Relaxed structures: TiVCSi

One point defect at a time was put into TiVCSi: C vacancy; V-on-Ti antisite (12-fold site). The perfect cell has 32 atoms. Its lattice was held, and the atoms relaxed.

A neutral C vacancy in TiVCSi (Pmm2), 32-atom cell, relaxed in r2SCAN:
31
Lattice="-5.7889 5.5398 0 5.7889 5.5398 0 0 5.5398 -6.3071" pbc="T T T"
Si -1.473 6.743 -5.315
Si 1.473 6.743 -5.315
Si -4.308 9.883 -5.29
Si 4.308 9.883 -5.29
Si -1.343 9.853 -5.241
Si 1.343 9.853 -5.241
Si -1.472 12.272 -5.248
Si 1.472 12.272 -5.248
Ti -4.356 8.326 -3.139
Ti -1.481 8.261 -3.112
Ti 1.481 8.261 -3.112
Ti 4.356 8.326 -3.139
V -1.435 5.542 -2.987
V 1.435 5.542 -2.987
V -1.516 11.127 -2.895
V 1.516 11.127 -2.895
C 0 12.378 -2.36
C 0 4.187 -2.316
C -2.883 6.912 -2.316
C 2.883 6.912 -2.316
C 0 6.966 -2.297
C -2.9 9.734 -2.317
C 2.9 9.734 -2.317
V 0 5.52 -0.8
V -2.804 5.569 -0.783
V 2.804 5.569 -0.783
V 0 11.013 -0.778
Ti 0 2.712 -0.688
Ti -2.89 8.365 -0.655
Ti 2.89 8.365 -0.655
Ti 0 8.237 -0.544

A neutral C vacancy in TiVCSi (Pmm2), 32-atom cell, relaxed in PBEsol:
31
Lattice="-5.7144 5.5057 0 5.7144 5.5057 0 0 5.5057 -6.2888" pbc="T T T"
Si -1.431 6.728 -5.279
Si 1.431 6.728 -5.279
Si -4.252 9.807 -5.254
Si 4.252 9.807 -5.254
Si -1.356 9.777 -5.232
Si 1.356 9.777 -5.232
Si -1.465 12.212 -5.236
Si 1.465 12.212 -5.236
Ti -1.453 8.228 -3.097
Ti 1.453 8.228 -3.097
Ti -4.294 8.268 -3.121
Ti 4.294 8.268 -3.121
V -1.413 5.517 -2.985
V 1.413 5.517 -2.985
V -1.484 11.044 -2.923
V 1.484 11.044 -2.923
C 0 4.166 -2.296
C -2.843 6.86 -2.309
C 0 6.915 -2.271
C 2.843 6.86 -2.309
C -2.869 9.674 -2.312
C 2.869 9.674 -2.312
C 0 12.298 -2.35
V -2.824 5.516 -0.781
V 0 5.495 -0.785
V 2.824 5.516 -0.781
V 0 10.971 -0.773
Ti 0 2.711 -0.695
Ti -2.852 8.29 -0.665
Ti 2.852 8.29 -0.665
Ti 0 8.216 -0.564

A neutral V-on-Ti antisite (12-fold site) in TiVCSi (Pmm2), 32-atom cell, relaxed in r2SCAN:
{"group": "Fmm2", "cell": {"a": 11.08, "b": 11.578, "c": 12.614}, "sites": [["C", "8d", 0.1255, 0, 0.0696], ["C", "8d", 0.1282, 0, 0.5692], ["C", "16e", 0.1281, 0.2499, 0.5677], ["Si", "16e", 0.1381, 0.1203, 0.3315], ["Si", "16e", 0.1409, 0.1251, 0.8307], ["Ti", "4a", 0, 0, 0.6987], ["Ti", "8c", 0, 0.124, 0.0037], ["Ti", "8c", 0, 0.1259, 0.5048], ["Ti", "8c", 0, 0.2422, 0.1983], ["V", "4a", 0, 0, 0.1945], ["V", "8b", 0.25, 0.25, 0.1877], ["V", "8d", 0.2452, 0, 0.1864], ["V", "16e", 0.249, 0.1255, 0.5149]]}

A neutral V-on-Ti antisite (12-fold site) in TiVCSi (Pmm2), 32-atom cell, relaxed in PBEsol:
{"group": "Fmm2", "cell": {"a": 11.011, "b": 11.429, "c": 12.578}, "sites": [["C", "8d", 0.1256, 0, 0.0697], ["C", "8d", 0.1286, 0, 0.5698], ["C", "16e", 0.1283, 0.2498, 0.0677], ["Si", "16e", 0.1361, 0.1208, 0.3323], ["Si", "16e", 0.14, 0.1258, 0.8311], ["Ti", "4a", 0, 0, 0.6986], ["Ti", "8c", 0, 0.1242, 0.0027], ["Ti", "8c", 0, 0.1257, 0.5059], ["Ti", "8c", 0, 0.2423, 0.197], ["V", "4a", 0, 0, 0.1939], ["V", "8b", 0.25, 0.25, 0.1879], ["V", "8d", 0.2449, 0, 0.1873], ["V", "16e", 0.249, 0.1252, 0.5137]]}
